Relaxed structures: HfB

In HfB, a fraction x of the Hf atoms was replaced by Zr. Every composition used one cell of 8 atoms with 4 of these sites, and the atoms and the lattice relaxed.

HfB (P21/m), relaxed in r2SCAN (our DFT code):
{"group": "P2_1/m", "cell": {"a": 3.505, "b": 3.222, "c": 4.895, "beta": 110.98}, "sites": [["B", "2e", 0.4439, 0.25, 0.8877], ["Hf", "2e", 0.1426, 0.25, 0.2851]]}

HfB (P21/m), relaxed in PBEsol (our DFT code):
{"group": "P2_1/m", "cell": {"a": 3.482, "b": 3.204, "c": 4.863, "beta": 110.98}, "sites": [["B", "2e", 0.4439, 0.75, 0.8878], ["Hf", "2e", 0.1426, 0.75, 0.2852]]}

HfB (P21/m), relaxed in BEEF-vdW (VASP):
{"group": "P2_1/m", "cell": {"a": 3.512, "b": 3.227, "c": 4.903, "beta": 110.98}, "sites": [["B", "2e", 0.4439, 0.25, 0.8877], ["Hf", "2e", 0.1426, 0.25, 0.2851]]}

HfB (P21/m), relaxed in HSE06 (our DFT code):
{"group": "P2_1/m", "cell": {"a": 3.506, "b": 3.226, "c": 4.9, "beta": 110.96}, "sites": [["B", "2e", 0.4445, 0.25, 0.8878], ["Hf", "2e", 0.1429, 0.25, 0.2848]]}

Hf3ZrB4 (Cm), relaxed in PBEsol (our DFT code):
{"group": "Cm", "cell": {"a": 6.984, "b": 6.419, "c": 4.891, "beta": 110.91}, "sites": [["B", "2a", 0.1519, 0.5, 0.1102], ["B", "2a", 0.1536, 0, 0.1118], ["B", "4b", 0.0978, 0.25, 0.891], ["Hf", "2a", 0.3038, 0, 0.7157], ["Hf", "4b", 0.446, 0.2503, 0.2838], ["Zr", "2a", 0.3033, 0.5, 0.7128]]}

HfZrB2 (Amm2), relaxed in BEEF-vdW (VASP):
{"group": "Amm2", "cell": {"a": 3.238, "b": 3.533, "c": 9.264}, "sites": [["B", "2a", 0, 0, 0.4468], ["B", "2b", 0.5, 0, 0.5552], ["Hf", "2a", 0, 0, 0.1411], ["Zr", "2b", 0.5, 0, 0.8568]]}

HfZrB2 (started in Amm2), relaxed in HSE06 (our DFT code):
{"group": "Pm", "cell": {"a": 3.527, "b": 3.241, "c": 4.94, "beta": 110.91}, "sites": [["B", "1a", 0.4462, 0, 0.8913], ["B", "1b", 0.5551, 0.5, 0.1113], ["Hf", "1a", 0.1417, 0, 0.2826], ["Zr", "1b", 0.857, 0.5, 0.7149]]}

HfZr3B4 (Cm), relaxed in PBEsol (our DFT code):
{"group": "Cm", "cell": {"a": 7.015, "b": 6.43, "c": 4.951, "beta": 110.74}, "sites": [["B", "2a", 0.3482, 0.5, 0.8956], ["B", "2a", 0.3498, 0, 0.896], ["B", "4b", 0.4016, 0.25, 0.1065], ["Hf", "2a", 0.1952, 0.5, 0.2808], ["Zr", "2a", 0.1961, 0, 0.2846], ["Zr", "4b", 0.0538, 0.2494, 0.715]]}

ZrB (Cmcm), relaxed in BEEF-vdW (VASP):
{"group": "Cmcm", "cell": {"a": 3.549, "b": 9.388, "c": 3.245}, "sites": [["B", "4c", 0, 0.4481, 0.25], ["Zr", "4c", 0, 0.1417, 0.25]]}

ZrB (started in Cmcm), relaxed in HSE06 (our DFT code):
{"group": "P2_1/m", "cell": {"a": 3.548, "b": 3.256, "c": 4.979, "beta": 110.87}, "sites": [["B", "2e", 0.4465, 0.25, 0.8921], ["Zr", "2e", 0.1418, 0.25, 0.2829]]}
